Crystal record: SrCaCu2Al6 (Amm2)

SrCaCu2Al6 was derived from SrPtAl3 (I4mm) by replacing 50% of the Sr by Ca in an ordered pattern, then replacing Pt by Cu.

Structure relaxed by r2SCAN in a DFT program. Relaxed separately: the machine-learned potential PET-OMat-S.

Computing times, on virtual CPUs of a shared AMD EPYC server
Method | k-points | One run
r2SCAN | 6×6×6 | 1.8 min on 1 CPU
r2SCAN+rVV10 | 6×6×6 | 90 s on 1 CPU
HSE06 | 6×6×6 | 1.7 min on 6 CPUs
PET-OMat-S | n/a | under 1 s on 1 CPU
One run is the wall time to compute the 10-atom cell from scratch, at fixed geometry with those k-points, plus any analysis of its bands, orbitals and charges, which differs between methods.

The density of states is a broadened average over interpolated bands, and can be 20% or more from the value at the Fermi level itself.

The crystal is orthorhombic (Amm2). Its primitive cell in extended XYZ format, in Å:
10
Lattice="4.202 4.202 0 -4.2049 4.2049 0 -2.101 -2.101 5.5405" pbc="T T T"
Al 2.101 2.101 1.108
Al -2.102 2.102 1.128
Al 0.014 2.1 2.817
Al -4.219 2.105 2.817
Al -2.1 -0.014 2.817
Al -2.105 4.219 2.817
Ca 2.101 2.101 5.469
Sr -2.102 2.102 5.48
Cu -0.001 4.203 4.189
Cu 0 0 4.18

At 0 K, PET-OMat-S finds no imaginary vibration in a supercell of 80 atoms.

Method | Formation energy (eV/atom) | Volume per atom (Å³) | Bulk modulus (GPa) | Density of states at E_F (states/eV per atom)
r2SCAN | −0.315 | 19.58 | n/a | 0.34
PET-OMat-S | −0.288 | 19.85 | 62 | n/a

It has no band gap in r2SCAN, and the states at the Fermi level are mainly Al p. It has none in HSE06 either.